Relaxed structures: ZrO2

The crystal structure of ZrO2 at 7.5 GPa was changed from P42/nmc to Pca21 or P21/c. The composition was held, and the atoms and the lattice relaxed at 7.5 GPa within each structure's symmetry.

ZrO2 (P42/nmc), at 7.5 GPa, relaxed in PBE (GPAW):
{"group": "P4_2/nmc", "origin": 2, "cell": {"a": 3.574, "c": 5.157}, "sites": [["O", "4d", 0.25, 0.25, 0.4525], ["Zr", "2b", 0.25, 0.75, 0.75]]}

ZrO2 (P42/nmc), at 7.5 GPa, relaxed in PW91 (SIESTA):
{"group": "P4_2/nmc", "origin": 2, "cell": {"a": 3.589, "c": 5.164}, "sites": [["O", "4d", 0.25, 0.25, 0.4558], ["Zr", "2b", 0.25, 0.75, 0.75]]}

ZrO2 (Pca21), at 7.5 GPa, relaxed in PBEsol (VASP):
{"group": "Pca2_1", "cell": {"a": 5.208, "b": 5.001, "c": 5.005}, "sites": [["O", "4a", 0.1262, 0.0783, 0.8724], ["O", "4a", 0.2379, 0.5432, 0.4941], ["Zr", "4a", 0.0321, 0.2687, 0.2465]]}

ZrO2 (P21/c), at 7.5 GPa, relaxed in PBEsol (VASP):
{"group": "P2_1/c", "cell": {"a": 5.02, "b": 5.216, "c": 5.125, "beta": 98.15}, "sites": [["O", "4e", 0.0877, 0.1319, 0.8139], ["O", "4e", 0.4445, 0.7392, 0.9868], ["Zr", "4e", 0.2772, 0.0399, 0.2118]]}

ZrO2 (P21/c), at 7.5 GPa, relaxed in PBE (GPAW):
{"group": "P2_1/c", "cell": {"a": 5.074, "b": 5.224, "c": 5.213, "beta": 98.79}, "sites": [["O", "4e", 0.0801, 0.1447, 0.8246], ["O", "4e", 0.4456, 0.7402, 0.9835], ["Zr", "4e", 0.2771, 0.0411, 0.2103]]}

ZrO2 (P21/c), at 7.5 GPa, relaxed in r2SCAN (VASP):
{"group": "P2_1/c", "cell": {"a": 5.045, "b": 5.232, "c": 5.155, "beta": 98.06}, "sites": [["O", "4e", 0.0868, 0.1339, 0.8154], ["O", "4e", 0.4455, 0.7394, 0.9861], ["Zr", "4e", 0.2765, 0.039, 0.2119]]}

ZrO2 (P21/c), at 7.5 GPa, relaxed in PW91 (SIESTA):
{"group": "P2_1/c", "cell": {"a": 5.087, "b": 5.25, "c": 5.21, "beta": 98.39}, "sites": [["O", "4e", 0.0839, 0.1389, 0.8202], ["O", "4e", 0.4456, 0.7398, 0.9852], ["Zr", "4e", 0.2765, 0.0397, 0.2112]]}
